Relaxed structures: Li6CoO4

In Li6CoO4, one Li atom in 24 (site 2 of 2) was replaced by Na, Zn or Cd. All runs used one cell of 44 atoms, in which the atoms and the lattice relaxed.

Li6CoO4 (P42/nmc), spin-polarized, relaxed in HSE06:
{"group": "P4_2/nmc", "origin": 2, "cell": {"a": 6.496, "c": 4.615}, "sites": [["Co", "2a", 0.25, 0.75, 0.25], ["Li", "4d", 0.25, 0.25, 0.295], ["Li", "8f", 0.0318, 0.5318, 0.75], ["O", "8g", 0.0136, 0.25, 0.5335]]}

Li6CoO4 (P42/nmc), spin-polarized, relaxed in PBEsol:
{"group": "P4_2/nmc", "origin": 2, "cell": {"a": 6.473, "c": 4.613}, "sites": [["Co", "2a", 0.25, 0.75, 0.25], ["Li", "4d", 0.25, 0.25, 0.3031], ["Li", "8f", 0.0327, 0.5327, 0.75], ["O", "8g", 0.0138, 0.25, 0.5393]]}

Li6CoO4 (P42/nmc), spin-polarized, relaxed in r2SCAN:
{"group": "P4_2/nmc", "origin": 2, "cell": {"a": 6.49, "c": 4.614}, "sites": [["Co", "2a", 0.25, 0.75, 0.25], ["Li", "4d", 0.25, 0.25, 0.2974], ["Li", "8f", 0.0318, 0.5318, 0.75], ["O", "8g", 0.0141, 0.25, 0.5357]]}

Na substituting for Li (site 2 of 2) in Li6CoO4 (P42/nmc), 1 in 24, spin-polarized, relaxed in HSE06:
44
Lattice="6.5634 0.0552 4.6914 0.0552 6.5634 4.6914 0.0003 -6.5079 4.6134" pbc="T T T"
O 0.007 -1.718 1.29
Li 0.021 -3.249 2.557
O 1.699 0.052 3.355
O 1.557 -3.218 3.668
O 1.582 3.306 3.677
Li 3.288 0.033 4.437
Li 1.442 -5.062 4.664
Co 3.278 -3.222 4.652
Li 1.434 -1.378 4.652
Li 1.547 1.49 4.73
Li 5.144 1.475 4.691
Co 3.296 3.322 4.691
Li 1.47 5.148 4.691
Li 0.022 -3.232 4.868
Li 0.083 3.319 4.918
O 3.274 -1.501 5.637
O 3.327 1.597 5.672
O 0.22 1.812 6.111
O 6.551 1.8 6.052
Li 3.305 0.035 6.747
Li 1.805 -4.654 6.987
Li 4.657 -4.623 7.041
Li 1.894 -1.796 6.975
Li 4.714 -1.804 6.955
Co 6.565 0.038 6.977
Co 0.073 0.054 7.019
Li 1.915 1.905 7.041
Li 4.733 1.962 6.955
Li 1.907 4.725 7.022
Li 4.764 4.814 7.01
Li 6.584 3.386 7.261
O 4.807 -0.109 7.885
O 1.774 0.049 8.015
O 5.022 -3.217 8.325
O 5.043 3.411 8.324
Li 3.3 0.027 9.078
Li 5.129 -1.436 9.266
Na 5.313 1.361 9.344
Li 5.173 5.177 9.333
O 3.313 -1.472 10.319
O 3.263 1.631 10.364
O 6.567 -1.588 10.641
Li 3.288 0.09 11.426
O 4.874 0.123 12.636

Na substituting for Li (site 2 of 2) in Li6CoO4 (P42/nmc), 1 in 24, spin-polarized, relaxed in PBEsol:
44
Lattice="6.5441 0.0646 4.6932 0.0646 6.5441 4.6932 -0.0005 -6.48 4.603" pbc="T T T"
O 0.001 -1.711 1.315
Li 0.022 -3.227 2.593
O 1.694 0.062 3.33
O 1.551 -3.199 3.692
O 1.58 3.298 3.705
Li 3.277 0.042 4.396
Li 1.428 -1.364 4.648
Li 1.427 -5.042 4.657
Li 1.548 1.497 4.737
Li 5.14 1.469 4.693
Co 3.29 3.319 4.693
Li 1.466 5.143 4.693
Li 0.022 -3.213 4.9
Li 0.078 3.31 4.955
O 3.263 -1.487 5.605
O 3.322 1.598 5.645
O 0.221 1.818 6.145
O 6.539 1.807 6.083
Li 3.291 0.042 6.703
Li 4.69 -1.803 6.941
Li 1.809 -4.623 6.977
Li 4.654 -4.586 7.02
Li 1.893 -1.788 6.966
Co 6.551 0.049 6.974
Co 0.08 0.058 7.015
Li 1.932 1.918 7.048
Li 4.714 1.954 6.969
Li 1.916 4.715 7.023
Li 4.752 4.8 7.012
Li 6.569 3.385 7.301
O 4.79 -0.093 7.845
O 1.775 0.063 7.981
O 5.01 -3.194 8.344
O 5.037 3.407 8.354
Li 3.298 0.05 9.034
Li 5.111 -1.42 9.252
Na 5.342 1.331 9.341
Co 3.339 3.334 9.341
Li 5.171 5.181 9.332
O 3.31 -1.451 10.284
O 3.266 1.636 10.329
O 6.547 -1.566 10.659
Li 3.288 0.104 11.382
O 4.866 0.134 12.599

Na substituting for Li (site 2 of 2) in Li6CoO4 (P42/nmc), 1 in 24, spin-polarized, relaxed in r2SCAN:
44
Lattice="6.5594 0.061 4.6915 0.061 6.5594 4.6915 -0.0014 -6.4999 4.6077" pbc="T T T"
O 0.004 -1.718 1.301
Li 0.022 -3.239 2.567
O 1.702 0.057 3.345
O 1.553 -3.212 3.676
O 1.581 3.305 3.687
Li 3.285 0.04 4.424
Co 3.278 -3.219 4.65
Li 1.435 -1.375 4.65
Li 1.437 -5.054 4.658
Li 1.549 1.498 4.73
Li 5.145 1.476 4.691
Co 3.297 3.323 4.691
Li 1.473 5.147 4.691
Li 0.02 -3.225 4.875
Li 0.079 3.318 4.927
O 3.272 -1.494 5.623
O 3.327 1.596 5.661
O 0.219 1.82 6.123
O 6.552 1.808 6.062
Li 3.299 0.038 6.732
Li 4.708 -1.802 6.948
Li 1.806 -4.646 6.98
Li 4.664 -4.609 7.027
Li 1.89 -1.791 6.969
Co 6.562 0.046 6.977
Co 0.075 0.057 7.014
Li 1.923 1.911 7.043
Li 4.729 1.955 6.963
Li 1.911 4.729 7.021
Li 4.766 4.813 7.011
Li 6.583 3.387 7.271
O 4.799 -0.099 7.868
O 1.778 0.056 7.998
O 5.023 -3.206 8.33
O 5.05 3.411 8.336
Li 3.301 0.042 9.064
Li 5.121 -1.428 9.261
Na 5.328 1.352 9.341
Li 5.175 5.182 9.333
O 3.314 -1.46 10.303
O 3.269 1.63 10.346
O 6.562 -1.581 10.646
Li 3.293 0.097 11.411
O 4.872 0.128 12.62

Zn substituting for Li (site 2 of 2) in Li6CoO4 (P42/nmc), 1 in 24, spin-polarized, relaxed in HSE06:
44
Lattice="6.568 0.0183 4.6535 0.0183 6.568 4.6535 -0.0168 -6.5665 4.6515" pbc="T T T"
O 0.027 1.723 1.287
O 0.045 -1.753 1.35
Co 0.017 0.018 2.271
Li 0.108 3.314 2.491
O 1.698 0.092 3.334
O 1.632 3.299 3.629
Li 3.292 -0.037 4.474
Li 1.486 1.518 4.58
Co 2.742 -2.741 4.652
Li 1.008 -1.007 4.652
Li 5.189 1.397 4.653
Co 3.324 3.262 4.653
Li 1.47 5.116 4.653
Li 0.039 -3.29 4.831
Li 0.113 3.317 4.826
O 3.329 1.546 5.652
O 3.49 -1.5 5.774
Li 3.403 0.03 6.809
Li 1.879 -4.7 6.912
Li 1.909 1.746 6.949
Li 4.786 2.002 6.862
Li 4.824 -1.889 7.009
Li 1.946 -1.822 6.962
Li 1.842 4.623 6.996
Li 4.719 4.691 7.047
Li 4.567 -4.766 7.096
Li 6.54 -3.383 7.149
O 1.754 -0.044 7.955
O 4.896 0.02 8.061
O 1.519 3.079 8.184
O 5.024 -3.31 8.306
O 5.195 3.282 8.261
Li 3.253 -0.093 9.132
Li 1.539 1.445 9.276
Zn 4.938 1.65 9.306
Li 5.142 5.048 9.336
Li 5.051 -1.466 9.378
O 3.27 -1.612 10.329
O 3.305 1.393 10.351
O 6.478 -1.678 10.625
O 6.568 1.692 10.551
Li 3.256 -0.088 11.467
Co 6.552 0.003 11.687
O 4.847 -0.007 12.671

Zn substituting for Li (site 2 of 2) in Li6CoO4 (P42/nmc), 1 in 24, spin-polarized, relaxed in PBEsol (doubtful: this method may have relaxed the cell to another structure than the given one):
44
Lattice="6.5161 0.0177 4.6204 0.0177 6.5161 4.6204 -0.0104 -6.5087 4.6101" pbc="T T T"
O 0.006 1.736 1.332
Co 0.051 0.015 2.27
Li 0.029 3.254 2.546
O 1.741 0.02 3.276
O 1.506 -3.265 3.628
O 1.547 3.265 3.641
Li 3.26 0.005 4.378
Co 3.18 -3.172 4.615
Li 1.366 -1.359 4.615
Li 5.086 -1.389 4.644
Li 1.476 1.446 4.594
Li 5.113 1.421 4.62
Co 3.264 3.27 4.62
Li 1.415 5.119 4.62
Li 0.002 -3.253 4.852
Li 0.073 3.312 4.858
O 3.273 -1.499 5.602
O 3.264 1.538 5.584
O 0.017 1.741 5.934
O 6.503 -1.708 5.963
Li 3.25 0.023 6.68
Li 4.68 1.9 6.84
Li 1.848 -4.65 6.903
Li 1.853 -1.836 6.92
Li 4.687 -1.832 6.928
Li 1.857 1.836 6.923
Li 1.861 4.67 6.931
Li 4.675 4.676 6.947
Li 4.623 -4.655 7.01
Li 6.501 -3.225 7.171
O 1.733 0.021 7.888
O 4.783 0.008 7.917
O 4.985 -3.239 8.267
O 5.012 3.228 8.285
Li 3.211 -0.048 8.993
Li 1.414 1.437 9.207
Zn 5.146 1.395 9.236
Li 5.077 -1.451 9.257
O 3.258 -1.522 10.21
O 3.313 1.529 10.186
O 6.503 -1.716 10.575
Li 3.269 -0.004 11.305
Co 6.508 -0.026 11.58
O 4.787 0.019 12.518

Zn substituting for Li (site 2 of 2) in Li6CoO4 (P42/nmc), 1 in 24, spin-polarized, relaxed in r2SCAN:
44
Lattice="6.5576 0.0211 4.6479 0.0211 6.5576 4.6479 -0.0234 -6.5599 4.6513" pbc="T T T"
O 0.029 1.724 1.298
O 0.044 -1.755 1.362
Co 0.02 0.018 2.266
Li 0.103 3.308 2.5
O 1.699 0.094 3.319
O 1.625 3.297 3.636
Li 3.283 -0.047 4.457
Co 2.752 -2.754 4.65
Li 0.998 -1 4.65
Li 5.18 1.398 4.648
Li 1.488 1.519 4.575
Co 3.321 3.257 4.648
Li 1.473 5.106 4.648
Li 0.045 -3.286 4.842
Li 0.111 3.308 4.836
O 3.32 1.536 5.633
O 3.49 -1.502 5.765
Li 3.392 0.029 6.794
Li 1.868 -4.689 6.909
Li 1.934 -1.828 6.947
Li 1.889 1.735 6.934
Li 4.77 1.992 6.862
Li 4.82 -1.87 7.013
Li 1.846 4.622 7
Li 4.708 4.687 7.039
Li 4.563 -4.751 7.085
Li 6.527 -3.373 7.153
O 1.752 -0.046 7.937
O 4.884 0.021 8.048
O 1.521 3.065 8.183
O 5.019 -3.302 8.314
O 5.181 3.285 8.262
Li 3.248 -0.092 9.111
Li 1.529 1.431 9.27
Zn 4.929 1.647 9.298
Li 5.145 5.047 9.325
Li 5.036 -1.469 9.373
O 3.258 -1.606 10.311
O 3.291 1.396 10.333
O 6.555 1.692 10.548
O 6.461 -1.68 10.628
Li 3.247 -0.085 11.447
Co 6.537 -0.002 11.681
O 4.832 -0.011 12.65

Cd substituting for Li (site 2 of 2) in Li6CoO4 (P42/nmc), 1 in 24, spin-polarized, relaxed in HSE06:
44
Lattice="6.6163 0.0706 4.7284 0.0706 6.6163 4.7284 0.0043 -6.5414 4.6225" pbc="T T T"
O 0.008 -1.681 1.308
Li 0.03 -3.205 2.604
Li 0.045 3.309 2.617
O 1.778 0.021 3.331
O 1.572 -3.217 3.695
O 1.619 3.327 3.707
Li 3.33 0.037 4.439
Li 1.418 -5.108 4.656
Co 3.268 -3.193 4.675
Li 1.448 -1.373 4.675
Li 5.182 -1.343 4.695
Li 1.576 1.512 4.735
Li 5.217 1.47 4.728
Co 3.327 3.36 4.728
Li 1.451 5.236 4.728
Li 0.038 -3.255 4.912
Li 0.176 3.401 4.994
O 3.291 -1.497 5.656
O 3.364 1.617 5.689
O 0.054 -1.703 6.02
O 6.605 1.81 6.097
O 0.317 1.939 6.21
Li 3.28 0.045 6.747
Co 0.062 0.084 6.93
Li 4.773 2.019 6.923
Li 1.819 -4.699 7.009
Li 1.881 -1.799 7.011
Li 4.732 -1.827 6.978
Co 6.607 0.084 7.149
Li 1.973 1.959 7.101
Li 1.944 4.81 7.068
Li 4.845 4.872 7.07
Li 4.672 -4.628 7.156
O 4.752 -0.172 7.869
O 1.756 0.067 8.043
O 5.074 -3.218 8.39
O 5.083 3.448 8.393
Li 3.29 -0.031 9.085
Li 5.18 -1.431 9.344
Cd 5.397 1.365 9.404
O 3.364 -1.474 10.373
O 3.314 1.679 10.414
Li 3.382 0.101 11.462
O 4.952 0.157 12.71

Cd substituting for Li (site 2 of 2) in Li6CoO4 (P42/nmc), 1 in 24, spin-polarized, relaxed in PBEsol:
44
Lattice="6.5892 0.0826 4.6975 0.0826 6.5892 4.6975 -0.0042 -6.5108 4.5871" pbc="T T T"
Co 0.024 0.055 2.443
Li 0.022 -3.165 2.609
Li 0.05 3.271 2.63
O 1.782 0.053 3.29
O 1.559 -3.194 3.689
O 1.613 3.319 3.708
Li 3.316 0.05 4.383
Li 1.397 -5.083 4.607
Co 3.253 -3.174 4.642
Li 1.428 -1.349 4.642
Li 5.161 -1.319 4.677
Li 1.591 1.533 4.705
Li 5.2 1.472 4.697
Co 3.317 3.355 4.697
Li 1.44 5.232 4.697
Li 0.028 -3.238 4.901
Li 0.143 3.392 4.979
O 3.272 -1.48 5.596
O 3.354 1.615 5.63
O 6.579 -1.59 6.034
O 6.597 1.824 6.083
O 0.284 1.938 6.183
Li 3.243 0.057 6.676
Li 1.854 -4.644 6.942
Li 4.711 -1.805 6.932
Li 4.742 1.98 6.919
Li 1.868 -1.777 6.971
Li 1.938 4.8 7.012
Li 4.805 4.814 7.04
Li 4.688 -4.581 7.063
Li 1.966 1.957 7.05
O 4.729 -0.123 7.799
O 1.751 0.089 7.948
O 5.052 -3.193 8.352
O 5.091 3.396 8.396
Li 3.276 0.018 9.003
Li 5.134 -1.43 9.277
Cd 5.471 1.279 9.34
O 3.348 -1.452 10.274
O 3.354 1.659 10.284
O 6.614 -1.621 10.692
Li 3.397 0.111 11.353
Co 6.613 0.137 11.539
O 4.926 0.153 12.596

Cd substituting for Li (site 2 of 2) in Li6CoO4 (P42/nmc), 1 in 24, spin-polarized, relaxed in r2SCAN:
44
Lattice="6.6092 0.0788 4.7161 0.0788 6.6092 4.7161 -0.0013 -6.5316 4.6068" pbc="T T T"
O 0.002 -1.672 1.321
Li 0.028 -3.183 2.603
Li 0.051 3.296 2.615
O 1.785 0.031 3.319
O 1.568 -3.209 3.693
O 1.619 3.325 3.706
Li 3.328 0.046 4.42
Li 1.403 -5.1 4.636
Co 3.267 -3.19 4.661
Li 1.448 -1.371 4.661
Li 5.178 -1.326 4.687
Li 1.584 1.525 4.722
Li 5.219 1.469 4.716
Co 3.328 3.36 4.716
Li 1.454 5.234 4.716
Li 0.032 -3.25 4.903
Li 0.16 3.406 4.981
O 3.287 -1.49 5.63
O 3.362 1.615 5.665
O 0.047 -1.707 6.004
O 6.606 1.822 6.096
O 0.314 1.957 6.196
Li 3.261 0.049 6.72
Li 4.767 2.007 6.919
Li 1.823 -4.69 6.978
Li 1.872 -1.788 6.993
Li 4.724 -1.818 6.957
Li 1.945 4.815 7.046
Li 4.68 -4.611 7.12
Li 1.974 1.963 7.082
Li 4.846 4.864 7.061
Co 6.601 0.103 7.172
O 4.73 -0.157 7.843
O 1.75 0.075 8.002
O 5.071 -3.206 8.374
O 5.101 3.437 8.395
Li 3.281 -0.004 9.058
Li 5.161 -1.428 9.317
Cd 5.429 1.337 9.378
O 3.361 -1.462 10.333
O 3.328 1.664 10.36
Li 3.391 0.105 11.424
Co 6.663 0.165 11.583
O 4.943 0.16 12.659
